Computed properties of NaTaO2 (P63/mmc)

This crystal was modelled from LiTaO2 (P63/mmc) by replacing Li by Na.

We optimised the atoms and lattice with plane-wave PBEsol in Quantum ESPRESSO, keeping the symmetry. For comparison we relaxed it with the hybrid HSE06 (VASP), the machine-learned potential SevenNet-0+D3(BJ) and r2SCAN (VASP).

Computing times, on virtual CPUs of a shared Intel Xeon server
Method | k-points | One run
PBEsol (Quantum ESPRESSO) | 11×11×3 | 2.6 min on 1 CPU
r2SCAN (VASP) | 11×11×3 | not given
rMGGAC (VASP) | 11×11×3 | not given
DD-r2SCANH (VASP) | 6×6×2 | not given
HSE06 (VASP) | 6×6×2 | not given
RPA@r2SCAN (VASP) | n/a | not given
SevenNet-0+D3(BJ) | n/a | under 1 s on 1 CPU
One run is the wall time to compute the 8-atom cell from scratch, at fixed geometry with those k-points, plus any analysis of its bands, orbitals and charges, which differs between methods. One run of DD-r2SCANH (VASP) leaves out the run for its permittivity. Semilocal runs correct the energies, forces and stresses of HSE06 (VASP) for a coarse k-mesh, and a single run's time leaves them out. The RPA's time for a cell covers about twenty starts of its program, on the primitive cell and several k-meshes, which count as one run.

The HSE06 k-mesh is coarse, which can put its gap about 0.05 eV off.

data_NaTaO2
_symmetry_space_group_name_H-M 'P63/mmc'
_symmetry_Int_Tables_number 194
_cell_length_a 2.937
_cell_length_b 2.937
_cell_length_c 11.595
_cell_angle_alpha 90
_cell_angle_beta 90
_cell_angle_gamma 120
loop_
_atom_site_label
_atom_site_fract_x
_atom_site_fract_y
_atom_site_fract_z
Na1 0 0 0
O1 0.6667 0.3333 0.1372
Ta1 0.3333 0.6667 0.25

Na has 6 O at 2.33 Å; Ta has 6 O at 2.14 Å.

Band gap (eV): PBEsol gives 1.35, HSE06 gives 2.33, r2SCAN gives 1.84
Formation energy (eV/atom): PBEsol gives −2.301, HSE06 gives −2.325, SevenNet-0+D3(BJ) gives −2.317, r2SCAN gives −2.473
Volume per atom (Å³): PBEsol gives 10.83, HSE06 gives 10.83, SevenNet-0+D3(BJ) gives 10.81, r2SCAN gives 10.85
Bulk modulus (GPa): PBEsol gives 167, SevenNet-0+D3(BJ) gives 174
Harmonic-mean electron mass (m_e): PBEsol gives 3.076, HSE06 gives 1.167
Harmonic-mean hole mass (m_e): PBEsol gives 0.63, HSE06 gives 0.63, r2SCAN gives 0.66

In PBEsol the gap is direct; the valence edge is mainly Ta d and O p; the conduction edge is mainly Ta d, Ta s and O s.

At 0 K, PBEsol finds no imaginary vibration at the zone centre. The RPA's numerical error is about 5 meV per atom in a crystal with a clear gap and 15 in one without, or at times three times that, so it doesn't resolve smaller differences. In RPA@r2SCAN (VASP), at the PBEsol geometry and so with some strain energy, this crystal's formation energy from the elements is −2.429 eV/atom.